ZnInGaS3Te (P1)

ZnInGaS3Te was modelled from ZnInGaSe3Te (P1) by replacing Se by S.

We optimised the atoms and lattice with plane-wave r2SCAN in our DFT code. We then ran the hybrid HSE06 (VASP) on the result. For comparison we relaxed it with PBEsol (our DFT code).

Computing times, on virtual CPUs of a shared AMD EPYC server
Method | k-points | One run
r2SCAN (our DFT code) | 5×5×5 | 1.8 min on 1 CPU
PBEsol (our DFT code) | 5×5×5 | 64 s on 1 CPU
r2SCAN+D3(BJ) (GPAW) | 5×5×5 | not given
HSE06 (VASP) | 3×3×3 | not given
DD-RSH-CAM (VASP) | 3×3×3 | not given
One run is the wall time to compute the 7-atom cell from scratch, at fixed geometry with those k-points, plus any analysis of its bands, orbitals and charges, which differs between methods. One run of DD-RSH-CAM (VASP) leaves out the run for its permittivity.

Spin-orbit coupling is left out of the properties listed below, though the crystal holds Te. The formation energy's elemental references include the S8 molecule.

The crystal is triclinic (P1). Its primitive cell in JSON:
{"lattice_angstrom": [[5.7085, -0.0566, 0.0505], [-0.1813, 5.7155, 0.0518], [-2.646, -2.7198, 5.3818]], "species": ["Zn", "Ga", "S", "S", "S", "In", "Te"], "fractional": [[0.9998, 0.9964, 0.9937], [0.2628, 0.7821, 0.517], [0.1215, 0.1147, 0.7399], [0.3554, 0.8942, 0.2542], [0.6147, 0.6601, 0.7395], [0.4859, 0.5182, 0.0012], [0.8813, 0.3737, 0.3004]]}

Property | Method and value
Band gap (eV) | r2SCAN gives 1.89, HSE06 gives 2.39, PBEsol gives 1.39
Formation energy (eV/atom) | r2SCAN gives −0.756, PBEsol gives −0.593
Volume per atom (Å³) | r2SCAN gives 25.31, PBEsol gives 24.54
Mean static permittivity | r2SCAN gives 9.7, PBEsol gives 10.8
Bulk modulus (GPa) | PBEsol gives 40
Harmonic-mean electron mass (m_e) | r2SCAN gives 0.210, PBEsol gives 0.175

In r2SCAN the gap is direct; the valence edge is mainly Te p and S p.

At 0 K, r2SCAN finds no imaginary vibration at the zone centre.